La2Ni7AlGe2 (P2/m)

The starting structure is that of La2Cu7Al3 (P2/m), with Cu replaced by Ni, and the Al on one of its sites replaced by Ge.

Method
VASP relaxed the atoms and the lattice in PBE, with PBE PAW potentials (Al, Ni_pv, Ge_d, La), a 520 eV cutoff, Gaussian smearing of 0.1 eV and 5×7×3 k-points along the computed cell's own vectors. The spins are collinear and spin–orbit coupling is left out, so no moment has an orbital part. An atom's moment is the part within a sphere round it, so the atoms' moments needn't add up to the cell's.

Computing times, on virtual CPUs of a shared Intel Xeon server
Method | k-points | Work | Runs | Total CPU time
PBE (VASP) | 5×7×3 | 1 cell of 12 atoms, relaxed | 6 | 7.4 h
A total includes any relaxation, mostly from another method's geometry, and further runs for band edges, spin states, other properties or references, whose cells and meshes can differ.

The PBE formation energy is against the pure elements, each relaxed by the same method, and has no fitted corrections. In a test on known compounds, such values lay typically 0.05 eV per atom from measured enthalpies, and over 0.18 in one case of ten. It doesn't show whether the crystal is stable against other compounds.

Structure
The crystal is monoclinic, P2/m (No. 10), with a = 5.167 Å, b = 4.051 Å, c = 8.797 Å, β = 91.1°. These and the sites are of the conventional cell, and the computed one has 12 atoms.

Element | Site | Position | Spin moment in PBE (μB)
Al | 1b | 0, 1/2, 0 | 0.00
Ni | 2m | 0.7638, 0, 0.0827 | 0.00
Ni | 2m | 0.2402, 0, 0.5871 | 0.00
Ni | 1h | 1/2, 1/2, 1/2 | 0.00
Ni | 1e | 1/2, 1/2, 0 | 0.00
Ni | 1f | 0, 1/2, 1/2 | 0.00
Ge | 2n | 0.7334, 1/2, 0.2573 | 0.00
La | 2m | 0.2561, 0, 0.2619 | 0.00

Results
Net spin moment of the 12-atom cell: PBE gives 0.00 μB
Formation energy: PBE gives −0.492 eV/atom
Volume: PBE gives 15.34 Å³ per atom

In PBE the state given has no atom with a moment of 0.1 μB or more, and no gap or one of under 0.1 eV. Its spins started with sizes of 1.5 μB on Ni. The crystal was first relaxed from a start with parallel spins, and two other patterns of signs were then tried at that geometry. Both ended with much the same moments as the first. An order that wasn't tried may lie lower. The relaxation kept the symmetry of the atoms and their starting spins. Any distortions of under 0.02 Å were then averaged out.